Relaxed structures: Sr2ZrSnO6

In Sr2ZrSnO6, every Sn atom was replaced by Ge, Nb, Hf or Pb. Each began in the structure of Sr2ZrSnO6, and the atoms and the lattice relaxed within its symmetry.

Sr2ZrGeO6 (C2/m), relaxed in PBE (GPAW):
{"group": "C2/m", "cell": {"a": 9.773, "b": 5.646, "c": 5.663, "beta": 125.34}, "sites": [["Ge", "2b", 0, 0.5, 0], ["O", "4i", 0.2402, 0.5, 0.2802], ["O", "8j", 0.0206, 0.2592, 0.7805], ["Sr", "4i", 0.2495, 0, 0.2479], ["Zr", "2c", 0, 0, 0.5]]}

Sr2ZrPbO6 (C2/m), held on the lattice of Sr2ZrSnO6, relaxed in PBE (GPAW):
{"group": "C2/m", "cell": {"a": 10.044, "b": 5.818, "c": 5.835, "beta": 125.43}, "sites": [["O", "4i", 0.2446, 0, 0.6514], ["O", "8j", 0.0523, 0.2456, 0.797], ["Pb", "2b", 0, 0.5, 0], ["Sr", "4i", 0.2496, 0, 0.2363], ["Zr", "2c", 0, 0, 0.5]]}
